Crystal record: PbCaNb2O6 (P4/mmm)

This crystal was modelled from SrCaTi2O6 (P4/mmm; itself made from SrTiO3 by substitution) by replacing Ti by Hf, then replacing Sr by Pb, then replacing Hf by Nb.

How was it computed?
We optimised the atoms and lattice with plane-wave PBEsol in Quantum ESPRESSO, keeping the symmetry. For comparison we relaxed it with the machine-learned potential SevenNet-l3i5.

Computing times, on virtual CPUs of a shared server
Method | k-points | One run
PBEsol (Quantum ESPRESSO) | 5×5×7 | 2.3 min on 4 CPUs
r2SCAN (VASP) | 5×5×7 | not given
SevenNet-l3i5 | n/a | under 1 s on 1 CPU
One run is the wall time to compute the 10-atom cell from scratch, at fixed geometry with those k-points, plus any analysis of its bands, orbitals and charges, which differs between methods.

A machine-learned potential finds that this structure, once disturbed, distorts and gains at least 31 meV per atom. The density of states is a broadened average over interpolated bands, and can be 20% or more from the value at the Fermi level itself.

Where are the atoms?
{"space_group": "P4/mmm (No. 123)", "abc_angstrom": [5.671, 5.671, 4.004], "angles": [90, 90, 90], "sites": [["O", "4k", 0.2447, 0.2447, 0.5], ["O", "2f", 0, 0.5, 0], ["Ca", "1a", 0, 0, 0], ["Nb", "2e", 0, 0.5, 0.5], ["Pb", "1c", 0.5, 0.5, 0]]}

What does the calculation predict?
Formation energy (eV/atom): PBEsol gives −2.439, SevenNet-l3i5 gives −2.290
Volume per atom (Å³): PBEsol gives 12.88, SevenNet-l3i5 gives 13.62
Density of states at E_F (states/eV per atom): PBEsol gives 0.31

It has no band gap in PBEsol, and the states at the Fermi level are mainly Nb d.

What is known of its stability?
At 0 K, SevenNet-l3i5 finds it unstable, with imaginary vibration at the zone centre (down to 105i cm⁻¹).